Relaxed structures: Cr2MoN3

The Mo and Cr atoms of Cr2MoN3 were arranged in different patterns on the sites that they share. All patterns used one cell of 12 atoms with 6 of these sites, and the atoms and the lattice relaxed.

Cr2MoN3 (P-62m), P-62m order with 50% unlike pairs, relaxed in PBE (Quantum ESPRESSO):
{"group": "P-62m", "cell": {"a": 4.769, "c": 2.687}, "sites": [["Cr", "2d", "1/3", "2/3", 0.5], ["Mo", "1b", 0, 0, 0.5], ["N", "3f", 0, 0.3451, 0]]}

Cr2MoN3 (P-62m), P-62m order with 42% unlike pairs, spin-polarized, relaxed in PBE (Quantum ESPRESSO) (doubtful):
{"group": "P-62m", "cell": {"a": 4.806, "c": 5.357}, "sites": [["Cr", "1a", 0, 0, 0], ["Cr", "1b", 0, 0, 0.5], ["Cr", "2d", "1/3", "2/3", 0.5], ["Mo", "2c", "1/3", "2/3", 0], ["N", "6i", 0, 0.672, 0.2568]]}
